Orthorhombic Al3TaO7 from first principles

Al3TaO7 was modelled from La3TaO7 (Cmmm) by replacing La by Y, then replacing Y by Al.

VASP relaxed the cell in PBE, with PBE PAW potentials (O, Al, Ta_pv), a 520 eV cutoff, Gaussian smearing of 0.02 eV. That geometry also served for the hybrid HSE06@PBE (GPAW). A copy was also relaxed with the machine-learned potential MACE-MPA-0+D3(BJ).

Computing times, on virtual CPUs of a shared server
Method | k-points | One run
PBE (VASP) | 5×5×8 | not given
HSE06@PBE (GPAW) | 3×3×4 | 4.6 min on 2 CPUs
MACE-MPA-0+D3(BJ) | n/a | under 1 s on 1 CPU
One run is the wall time to compute the 11-atom cell from scratch, at fixed geometry with those k-points, plus any analysis of its bands, orbitals and charges, which differs between methods.

A machine-learned potential finds that this structure, once disturbed, distorts and gains at least 405 meV per atom.

Band gap (eV): PBE gives 1.29, HSE06@PBE gives 2.98
Formation energy (eV/atom): PBE gives −2.381, MACE-MPA-0+D3(BJ) gives −2.584
Volume per atom (Å³): PBE gives 10.72, MACE-MPA-0+D3(BJ) gives 10.53
Harmonic-mean electron mass (m_e): PBE gives 0.339

In PBE the gap is indirect; the valence edge is mainly O p; the conduction edge is mainly Al s, Ta d and O s.

At 0 K, MACE-MPA-0+D3(BJ) finds it unstable, with imaginary vibration at the zone centre (down to 331i cm⁻¹).

The crystal is orthorhombic (Cmmm). Its primitive cell in JSON:
{"lattice_angstrom": [[-5.8322, 0.1978, 0.0], [2.2331, -5.3913, 0.0], [0.0, 0.0, 3.804]], "species": ["O", "O", "O", "O", "O", "O", "O", "Al", "Al", "Al", "Ta"], "fractional": [[0.5, 0.5, 0.5], [0.3814, 0.1271, 0.0], [0.8729, 0.6186, 0.0], [0.6186, 0.8729, 0.0], [0.1271, 0.3814, 0.0], [0.1715, 0.8285, 0.5], [0.8285, 0.1715, 0.5], [0.0, 0.0, 0.0], [0.5, 0.0, 0.5], [0.0, 0.5, 0.5], [0.5, 0.5, 0.0]]}